Relaxed structures: YbIr

Films of YbIr with (110) faces were cut to different thicknesses. Each has the bulk's composition, and bare surfaces. The in-plane lattice was held at the bulk's, and all atoms relaxed.

YbIr (Pm-3m), relaxed in r2SCAN (our DFT code):
{"group": "Pm-3m", "cell": {"a": 3.355}, "sites": [["Ir", "1b", 0.5, 0.5, 0.5], ["Yb", "1a", 0, 0, 0]]}

YbIr (Pm-3m), relaxed in PBEsol (our DFT code):
{"group": "Pm-3m", "cell": {"a": 3.325}, "sites": [["Ir", "1b", 0.5, 0.5, 0.5], ["Yb", "1a", 0, 0, 0]]}

YbIr (Pm-3m), relaxed in N12 (VASP):
{"group": "Pm-3m", "cell": {"a": 3.288}, "sites": [["Ir", "1b", 0.5, 0.5, 0.5], ["Yb", "1a", 0, 0, 0]]}

The (110) surface of YbIr (Pm-3m), 6.9 Å film, relaxed in r2SCAN (our DFT code):
6
Lattice="3.3553 0 0 0 4.7451 0 0 0 17.6282" pbc="T T F"
Yb 0 2.373 6.347
Ir 1.678 0 6.614
Yb 0 0 8.814
Ir 1.678 2.373 8.814
Ir 1.678 0 11.014
Yb 0 2.373 11.281

The (110) surface of YbIr (Pm-3m), 6.9 Å film, relaxed in PBEsol (our DFT code):
6
Lattice="3.3254 0 0 0 4.7028 0 0 0 17.6282" pbc="T T F"
Yb 0 2.351 6.358
Ir 1.663 0 6.639
Yb 0 0 8.814
Ir 1.663 2.351 8.814
Ir 1.663 0 10.989
Yb 0 2.351 11.27

The (110) surface of YbIr (Pm-3m), 6.9 Å film, relaxed in N12 (VASP):
6
Lattice="3.2878 0 0 0 4.6497 0 0 0 17.6282" pbc="T T F"
Yb 0 2.325 6.381
Ir 1.644 0 6.694
Yb 0 0 8.814
Ir 1.644 2.325 8.814
Ir 1.644 0 10.935
Yb 0 2.325 11.248

The (110) surface of YbIr (Pm-3m), 9.3 Å film, relaxed in r2SCAN (our DFT code):
8
Lattice="3.3553 0 0 0 4.7451 0 0 0 19.9423" pbc="T T F"
Yb 0 2.373 6.266
Ir 1.678 0 6.673
Ir 1.678 2.373 8.626
Yb 0 0 8.875
Yb 0 2.373 11.067
Ir 1.678 0 11.317
Ir 1.678 2.373 13.269
Yb 0 0 13.676

The (110) surface of YbIr (Pm-3m), 9.3 Å film, relaxed in PBEsol (our DFT code):
8
Lattice="3.3254 0 0 0 4.7028 0 0 0 19.9423" pbc="T T F"
Yb 0 2.351 6.266
Ir 1.663 0 6.725
Ir 1.663 2.351 8.598
Yb 0 0 8.908
Yb 0 2.351 11.034
Ir 1.663 0 11.344
Ir 1.663 2.351 13.217
Yb 0 0 13.677

The (110) surface of YbIr (Pm-3m), 9.3 Å film, relaxed in N12 (VASP) (doubtful: this method may have relaxed the cell to another structure than the given one):
8
Lattice="3.2878 0 0 0 4.6497 0 0 0 19.9423" pbc="T T F"
Yb 0 2.325 6.123
Ir 1.644 0 6.938
Ir 1.644 2.325 8.34
Yb 0 0 9.098
Yb 0 2.325 10.844
Ir 1.644 0 11.602
Ir 1.644 2.325 13.004
Yb 0 0 13.819

The (110) surface of YbIr (Pm-3m), 11.6 Å film, relaxed in r2SCAN (our DFT code):
10
Lattice="3.3553 0 0 0 4.7451 0 0 0 22.2564" pbc="T T F"
Yb 0 2.373 6.274
Ir 1.678 0 6.596
Ir 1.678 2.373 8.682
Yb 0 0 8.791
Ir 1.678 0 11.128
Yb 0 2.373 11.128
Yb 0 0 13.465
Ir 1.678 2.373 13.574
Ir 1.678 0 15.661
Yb 0 2.373 15.982

The (110) surface of YbIr (Pm-3m), 11.6 Å film, relaxed in PBEsol (our DFT code):
10
Lattice="3.3254 0 0 0 4.7028 0 0 0 22.2564" pbc="T T F"
Yb 0 2.351 6.3
Ir 1.663 0 6.646
Ir 1.663 2.351 8.685
Yb 0 0 8.82
Ir 1.663 0 11.128
Yb 0 2.351 11.128
Yb 0 0 13.437
Ir 1.663 2.351 13.571
Ir 1.663 0 15.61
Yb 0 2.351 15.956

The (110) surface of YbIr (Pm-3m), 11.6 Å film, relaxed in N12 (VASP):
10
Lattice="3.2878 0 0 0 4.6497 0 0 0 22.2564" pbc="T T F"
Yb 0 2.325 6.369
Ir 1.644 0 6.704
Ir 1.644 2.325 8.75
Yb 0 0 8.871
Ir 1.644 0 11.128
Yb 0 2.325 11.128
Yb 0 0 13.386
Ir 1.644 2.325 13.506
Ir 1.644 0 15.552
Yb 0 2.325 15.888

The (110) surface of YbIr (Pm-3m), 13.9 Å film, relaxed in r2SCAN (our DFT code):
12
Lattice="3.3553 0 0 0 4.7451 0 0 0 24.5704" pbc="T T F"
Yb 0 2.373 6.237
Ir 1.678 0 6.573
Ir 1.678 2.373 8.642
Yb 0 0 8.774
Ir 1.678 0 11.144
Yb 0 2.373 11.066
Ir 1.678 2.373 13.426
Yb 0 0 13.505
Yb 0 2.373 15.797
Ir 1.678 0 15.928
Ir 1.678 2.373 17.997
Yb 0 0 18.334

The (110) surface of YbIr (Pm-3m), 13.9 Å film, relaxed in PBEsol (our DFT code):
12
Lattice="3.3254 0 0 0 4.7028 0 0 0 24.5704" pbc="T T F"
Yb 0 2.351 6.268
Ir 1.663 0 6.641
Ir 1.663 2.351 8.646
Yb 0 0 8.818
Yb 0 2.351 11.067
Ir 1.663 0 11.165
Ir 1.663 2.351 13.405
Yb 0 0 13.503
Yb 0 2.351 15.752
Ir 1.663 0 15.924
Ir 1.663 2.351 17.93
Yb 0 0 18.302

The (110) surface of YbIr (Pm-3m), 13.9 Å film, relaxed in N12 (VASP):
12
Lattice="3.2878 0 0 0 4.6497 0 0 0 24.5704" pbc="T T F"
Yb 0 2.325 6.306
Ir 1.644 0 6.749
Ir 1.644 2.325 8.663
Yb 0 0 8.912
Yb 0 2.325 11.058
Ir 1.644 0 11.21
Ir 1.644 2.325 13.36
Yb 0 0 13.513
Yb 0 2.325 15.659
Ir 1.644 0 15.907
Ir 1.644 2.325 17.821
Yb 0 0 18.264
